Relaxed structures: Al2Ga3N3As2

Biaxial strain was applied to Al2Ga3N3As2 in the (001) plane. Positive strain is tensile. Indices refer to the conventional cell of the ordered crystal (C2). The atoms and the rest of the lattice relaxed, so that the only stress is the imposed one.

Al2Ga3N3As2 (C2), -3% biaxial strain in the (001) plane, relaxed in HSE06 (VASP):
{"group": "C2", "cell": {"a": 10.467, "b": 4.76, "c": 7.654, "beta": 132.11}, "sites": [["Al", "4c", 0.183, 0.4392, 0.5552], ["As", "4c", 0.1948, 0.658, 0.1056], ["Ga", "2a", 0, 0.2958, 0], ["Ga", "4c", 0.0593, 0.9038, 0.7457], ["N", "2b", 0, 0.6425, 0.5], ["N", "4c", 0.1209, 0.1549, 0.3314]]}

Al2Ga3N3As2 (C2), -3% biaxial strain in the (001) plane, relaxed in PBEsol (VASP):
{"group": "C2", "cell": {"a": 10.465, "b": 4.764, "c": 7.649, "beta": 132.02}, "sites": [["Al", "4c", 0.1825, 0.4402, 0.5542], ["As", "4c", 0.1934, 0.6577, 0.1047], ["Ga", "2a", 0, 0.2919, 0], ["Ga", "4c", 0.0595, 0.9045, 0.7454], ["N", "2b", 0, 0.643, 0.5], ["N", "4c", 0.1206, 0.1551, 0.3314]]}

Al2Ga3N3As2 (C2), -3% biaxial strain in the (001) plane, relaxed in r2SCAN (VASP):
{"group": "C2", "cell": {"a": 10.496, "b": 4.762, "c": 7.678, "beta": 132.27}, "sites": [["Al", "4c", 0.1832, 0.439, 0.5557], ["As", "4c", 0.1953, 0.6578, 0.1058], ["Ga", "2a", 0, 0.2981, 0], ["Ga", "4c", 0.0598, 0.9034, 0.7465], ["N", "2b", 0, 0.641, 0.5], ["N", "4c", 0.1215, 0.1552, 0.3323]]}

Al2Ga3N3As2 (C2), -1.5% biaxial strain in the (001) plane, relaxed in HSE06 (VASP):
{"group": "C2", "cell": {"a": 10.629, "b": 4.834, "c": 7.693, "beta": 133.27}, "sites": [["Al", "4c", 0.1825, 0.4397, 0.5546], ["As", "4c", 0.1959, 0.6555, 0.1066], ["Ga", "2a", 0, 0.2998, 0], ["Ga", "4c", 0.0586, 0.9048, 0.7456], ["N", "2b", 0, 0.6423, 0.5], ["N", "4c", 0.1213, 0.154, 0.331]]}

Al2Ga3N3As2 (C2), -1.5% biaxial strain in the (001) plane, relaxed in PBEsol (VASP):
{"group": "C2", "cell": {"a": 10.626, "b": 4.838, "c": 7.689, "beta": 133.19}, "sites": [["Al", "4c", 0.1818, 0.4409, 0.5533], ["As", "4c", 0.1946, 0.6552, 0.1059], ["Ga", "2a", 0, 0.2961, 0], ["Ga", "4c", 0.0589, 0.9055, 0.7455], ["N", "2b", 0, 0.6428, 0.5], ["N", "4c", 0.1211, 0.1541, 0.331]]}

Al2Ga3N3As2 (C2), -1.5% biaxial strain in the (001) plane, relaxed in r2SCAN (VASP):
{"group": "C2", "cell": {"a": 10.658, "b": 4.836, "c": 7.718, "beta": 133.39}, "sites": [["Al", "4c", 0.1827, 0.4395, 0.5551], ["As", "4c", 0.1964, 0.6555, 0.1068], ["Ga", "2a", 0, 0.302, 0], ["Ga", "4c", 0.0593, 0.9044, 0.7465], ["N", "2b", 0, 0.6408, 0.5], ["N", "4c", 0.1219, 0.1543, 0.3319]]}

Al2Ga3N3As2 (C2), +1.5% biaxial strain in the (001) plane, relaxed in HSE06 (VASP):
{"group": "C2", "cell": {"a": 10.936, "b": 4.981, "c": 7.678, "beta": 134.51}, "sites": [["Al", "4c", 0.1277, 0.94, 0.8094], ["As", "4c", 0.0899, 0.6515, 0.2876], ["Ga", "2a", 0, 0.3063, 0], ["Ga", "4c", 0.1877, 0.4065, 0.6305], ["N", "2b", 0, 0.1424, 0.5], ["N", "4c", 0.2083, 0.1526, 0.0858]]}

Al2Ga3N3As2 (C2), +1.5% biaxial strain in the (001) plane, relaxed in PBEsol (VASP):
{"group": "C2", "cell": {"a": 10.921, "b": 4.986, "c": 7.669, "beta": 134.46}, "sites": [["Al", "4c", 0.1283, 0.9414, 0.809], ["As", "4c", 0.0893, 0.651, 0.286], ["Ga", "2a", 0, 0.3031, 0], ["Ga", "4c", 0.1875, 0.4071, 0.6303], ["N", "2b", 0, 0.1426, 0.5], ["N", "4c", 0.2087, 0.1527, 0.0862]]}

Al2Ga3N3As2 (C2), +1.5% biaxial strain in the (001) plane, relaxed in r2SCAN (VASP):
{"group": "C2", "cell": {"a": 10.941, "b": 4.983, "c": 7.68, "beta": 134.36}, "sites": [["Al", "4c", 0.1275, 0.94, 0.8094], ["As", "4c", 0.0901, 0.6515, 0.2883], ["Ga", "2a", 0, 0.3085, 0], ["Ga", "4c", 0.188, 0.4059, 0.6301], ["N", "2b", 0, 0.1408, 0.5], ["N", "4c", 0.2086, 0.153, 0.0855]]}

Al2Ga3N3As2 (C2), +3% biaxial strain in the (001) plane, relaxed in HSE06 (VASP):
{"group": "C2", "cell": {"a": 10.792, "b": 5.054, "c": 7.633, "beta": 133.3}, "sites": [["Al", "4c", 0.1277, 0.94, 0.8091], ["As", "4c", 0.0901, 0.6498, 0.2886], ["Ga", "2a", 0, 0.309, 0], ["Ga", "4c", 0.188, 0.4072, 0.6315], ["N", "2b", 0, 0.1427, 0.5], ["N", "4c", 0.2077, 0.1521, 0.0845]]}

Al2Ga3N3As2 (C2), +3% biaxial strain in the (001) plane, relaxed in PBEsol (VASP):
{"group": "C2", "cell": {"a": 10.779, "b": 5.059, "c": 7.622, "beta": 133.23}, "sites": [["Al", "4c", 0.1284, 0.9415, 0.8085], ["As", "4c", 0.0895, 0.6492, 0.2871], ["Ga", "2a", 0, 0.306, 0], ["Ga", "4c", 0.1878, 0.4077, 0.6314], ["N", "2b", 0, 0.1427, 0.5], ["N", "4c", 0.2082, 0.1522, 0.0849]]}

Al2Ga3N3As2 (C2), +3% biaxial strain in the (001) plane, relaxed in r2SCAN (VASP):
{"group": "C2", "cell": {"a": 10.809, "b": 5.057, "c": 7.642, "beta": 133.2}, "sites": [["Al", "4c", 0.1275, 0.9401, 0.8092], ["As", "4c", 0.0903, 0.6498, 0.2892], ["Ga", "2a", 0, 0.3111, 0], ["Ga", "4c", 0.1882, 0.4065, 0.6309], ["N", "2b", 0, 0.141, 0.5], ["N", "4c", 0.208, 0.1526, 0.0841]]}

Al2Ga3N3As2 (C2), +3% biaxial strain in the (001) plane, other dimensions held, relaxed in HSE06 (VASP):
{"group": "C2", "cell": {"a": 11.065, "b": 5.054, "c": 7.826, "beta": 134.76}, "sites": [["Al", "4c", 0.1276, 0.9399, 0.8105], ["As", "4c", 0.0901, 0.6503, 0.2886], ["Ga", "2a", 0, 0.3098, 0], ["Ga", "4c", 0.1879, 0.4062, 0.6302], ["N", "2b", 0, 0.1432, 0.5], ["N", "4c", 0.208, 0.1521, 0.0862]]}

Al2Ga3N3As2 (C2), +3% biaxial strain in the (001) plane, other dimensions held, relaxed in PBEsol (VASP):
{"group": "C2", "cell": {"a": 11.066, "b": 5.059, "c": 7.829, "beta": 134.8}, "sites": [["Al", "4c", 0.1281, 0.9414, 0.8101], ["As", "4c", 0.0896, 0.6497, 0.2872], ["Ga", "2a", 0, 0.3068, 0], ["Ga", "4c", 0.1878, 0.4067, 0.6302], ["N", "2b", 0, 0.1431, 0.5], ["N", "4c", 0.2085, 0.1522, 0.0866]]}

Al2Ga3N3As2 (C2), +3% biaxial strain in the (001) plane, other dimensions held, relaxed in r2SCAN (VASP):
{"group": "C2", "cell": {"a": 11.077, "b": 5.057, "c": 7.832, "beta": 134.64}, "sites": [["Al", "4c", 0.1273, 0.9399, 0.8103], ["As", "4c", 0.0903, 0.6502, 0.2893], ["Ga", "2a", 0, 0.3118, 0], ["Ga", "4c", 0.1882, 0.4057, 0.63], ["N", "2b", 0, 0.1415, 0.5], ["N", "4c", 0.2083, 0.1525, 0.0857]]}
